Relaxed structures: MgCl2

Biaxial strain was applied to MgCl2 in the (0001) plane. Positive strain is tensile. The atoms and the rest of the lattice relaxed, so that the only stress is the imposed one.

MgCl2 (R-3m), -1.2% biaxial strain in the (0001) plane, relaxed in PBE+D3(BJ) (VASP):
{"group": "R-3m", "cell": {"a": 3.574, "c": 17.703}, "sites": [["Cl", "6c", 0, 0, 0.2547], ["Mg", "3a", 0, 0, 0]]}

MgCl2 (R-3m), +1.2% biaxial strain in the (0001) plane, relaxed in PBE+D3(BJ) (VASP):
{"group": "R-3m", "cell": {"a": 3.66, "c": 17.437}, "sites": [["Cl", "6c", 0, 0, 0.2554], ["Mg", "3a", 0, 0, 0]]}

MgCl2 (R-3m), +2.4% biaxial strain in the (0001) plane, relaxed in PBE+D3(BJ) (VASP):
{"group": "R-3m", "cell": {"a": 3.704, "c": 17.295}, "sites": [["Cl", "6c", 0, 0, 0.2557], ["Mg", "3a", 0, 0, 0]]}

MgCl2 (R-3m), +2.4% biaxial strain in the (0001) plane, other dimensions held, relaxed in PBE+D3(BJ) (VASP):
{"group": "R-3m", "cell": {"a": 3.704, "c": 17.572}, "sites": [["Cl", "6c", 0, 0, 0.2567], ["Mg", "3a", 0, 0, 0]]}
